Relaxed structures: Ba2CoSi2O7

In Ba2CoSi2O7, the spins of the Co atoms were started parallel, alternating in sign from one plane of Co to the next, or absent. The atoms, the lattice and the sizes of the moments relaxed in each state.

Ba2CoSi2O7 (P-421m), spins ferromagnetic, relaxed in PBEsol (VASP):
{"group": "P-42_1m", "cell": {"a": 8.204, "c": 5.408}, "sites": [["Ba", "4e", 0.1653, 0.6653, 0.0089], ["Co", "2b", 0, 0, 0.5], ["O", "2c", 0, 0.5, 0.639], ["O", "4e", 0.1385, 0.3615, 0.2407], ["O", "8f", 0.0782, 0.1935, 0.6763], ["Si", "4e", 0.137, 0.363, 0.5389]]}

Ba2CoSi2O7 (P-421m), spins alternating (100) planes, relaxed in PBEsol (VASP):
{"group": "P-42_1m", "cell": {"a": 8.202, "c": 5.41}, "sites": [["Ba", "4e", 0.1652, 0.3348, 0.009], ["Co", "2b", 0, 0, 0.5], ["O", "2c", 0, 0.5, 0.6387], ["O", "4e", 0.1386, 0.6386, 0.2407], ["O", "8f", 0.0785, 0.8066, 0.6762], ["Si", "4e", 0.1371, 0.6371, 0.5388]]}

Ba2CoSi2O7 (P-421m), no spin, relaxed in PBEsol (VASP):
{"group": "P-42_1m", "cell": {"a": 8.362, "c": 5.188}, "sites": [["Ba", "4e", 0.1695, 0.6695, 0.0059], ["Co", "2b", 0, 0, 0.5], ["O", "2c", 0, 0.5, 0.6221], ["O", "4e", 0.1275, 0.3725, 0.1927], ["O", "8f", 0.0825, 0.1943, 0.6286], ["Si", "4e", 0.133, 0.367, 0.503]]}
